Crystal record: SrScAs (P4/nmm)

The starting structure is a calculated one from the Alexandria database (agm005689796).

Method
r2SCAN: meta-GGA DFT (our DFT code), gave the structure
HSE06: hybrid DFT (our DFT code), at the r2SCAN geometry
PBEsol: plane-wave DFT (our DFT code), relaxed for itself
PET-OMat-S: machine-learned potential, relaxed for itself

Computing times, on virtual CPUs of a shared AMD EPYC server
Method | k-points | One run
r2SCAN (our DFT code) | 8×8×4 | 37 s on 1 CPU
r2SCAN (VASP) | 8×8×4 | not given
PBEsol (our DFT code) | 8×8×4 | 25 s on 1 CPU
r2SCAN-L (VASP) | 8×8×4 | not given
r2SCAN+D3(BJ)-ATM (our DFT code) | 8×8×4 | 30 s on 1 CPU
MS-B86bl (VASP) | 8×8×4 | not given
HSE06 (our DFT code) | 8×8×4 | 39 s on 6 CPUs
PET-OMat-S | n/a | under 1 s on 1 CPU
One run is the wall time to compute the 6-atom cell from scratch, at fixed geometry with those k-points, plus any analysis of its bands, orbitals and charges, which differs between methods.

HSE06 tends to make a metal's bands too wide and its moments too large, so a GGA is often nearer to measurement. The density of states is a broadened average over interpolated bands, and can be 20% or more from the value at the Fermi level itself.

Structure
The crystal is tetragonal (P4/nmm). Its primitive cell in fractional coordinates:
a, b, c = 4.277, 4.277, 9.761 Å; α, β, γ = 90°, 90°, 90°
Sc 0 0 0
Sc 0.5 0.5 0
As 0.5 0 0.8193
As 0 0.5 0.1807
Sr 0.5 0 0.3134
Sr 0 0.5 0.6866

Properties
Property | r2SCAN | HSE06 | PBEsol | PET-OMat-S
Formation energy (eV/atom) | −1.058 | n/a | −0.926 | −0.880
Volume per atom (Å³) | 29.76 | n/a | 27.97 | 29.55
Bulk modulus (GPa) | n/a | n/a | 24 | 21
Density of states at E_F (states/eV per atom) | 0.70 | 0.50 | 0.86 | n/a
Shear modulus (GPa) | n/a | n/a | 22 | 18
Debye temperature from elasticity (K) | n/a | n/a | 250 | 226
Highest phonon at Γ (cm⁻¹) | n/a | n/a | 285 | 271

It has no band gap in r2SCAN, and the states at the Fermi level are mainly Sc d. It has none in HSE06 either.

Stability
At 0 K, PBEsol finds no imaginary vibration at the zone centre.